Cubic Ca12Sn3SiO4 from first principles

Ca12Sn3SiO4 was built from Ca3SnO (Pm-3m) by replacing 25% of the Sn by Si in an ordered pattern.

Method
VASP relaxed the cell in r2SCAN, with PBE PAW potentials (O, Si, Ca_sv, Sn_d), a 520 eV cutoff, Gaussian smearing of 0.02 eV. That geometry also served for the hybrid HSE06 (VASP). A copy was also relaxed with PBEsol (VASP).

Computing times, on virtual CPUs of a shared Intel Xeon server
Method | k-points | One run
r2SCAN (VASP) | 3×3×3 | not given
PBEsol (VASP) | 3×3×3 | not given
SCAN (GPAW) | 3×3×3 | 16 min on 8 CPUs
HSE06 (VASP) | 2×2×2 | not given
PBE0 (VASP) | 2×2×2 | not given
One run is the wall time to compute the 20-atom cell from scratch, at fixed geometry with those k-points, plus any analysis of its bands, orbitals and charges, which differs between methods.

Optical values are for the mean permittivity over polarisations, from direct transitions, broadened by 0.1 eV or more, and lack excitons, local fields and phonons. They have a k-mesh of their own (4×4×4), which can leave them a few per cent off. For HSE06 they come from the transitions of r2SCAN, all moved by the difference between the direct gaps, which can jump by a few tenths of an eV where that gap changes its k-point or its bands. The onset of absorption is not the band gap. In tests on known crystals, it was typically 23% too low in PBEsol and 8% too low in r2SCAN, but 9% too high with the hybrid HSE06.

Structure
The crystal is cubic (Im-3m). Its primitive cell in extended XYZ format, in Å:
20
Lattice="4.7974 4.7974 4.7974 -4.7974 4.7974 -4.7974 -4.7974 4.7974 4.7974" pbc="T T T"
O 2.399 2.399 2.399
O -2.399 7.196 2.399
O -2.399 2.399 2.399
O -2.399 2.399 -2.399
Ca 0 2.381 2.381
Ca -4.797 7.178 2.417
Ca 0 7.214 7.214
Ca 0 7.214 2.381
Ca -2.417 4.797 -2.417
Ca -2.417 4.797 2.417
Ca -2.381 9.595 2.381
Ca 2.417 4.797 2.417
Ca -2.417 7.178 4.797
Ca -2.381 7.214 0
Ca -2.381 2.381 0
Ca -7.214 7.214 0
Si 0 0 0
Sn -4.797 4.797 0
Sn 0 4.797 4.797
Sn 0 4.797 0

Properties
Method | Band gap (eV) | Formation energy (eV/atom) | Volume per atom (Å³) | Onset of strong absorption (10 per μm), in eV
r2SCAN | 0.16 | −1.769 | 22.08 | 0.45
HSE06 | 0.43 | n/a | n/a | 0.65
PBEsol | 0.00 | −1.668 | 21.44 | n/a

The r2SCAN gap is so narrow that the bands may be crossed or inverted. PBE0 typically makes a semiconductor's gap 0.5 eV too wide. The hybrid PBE0 in the program VASP disagrees on the band gap, giving 1.00 eV.

Stability
At 0 K, PBEsol finds no imaginary vibration at the zone centre.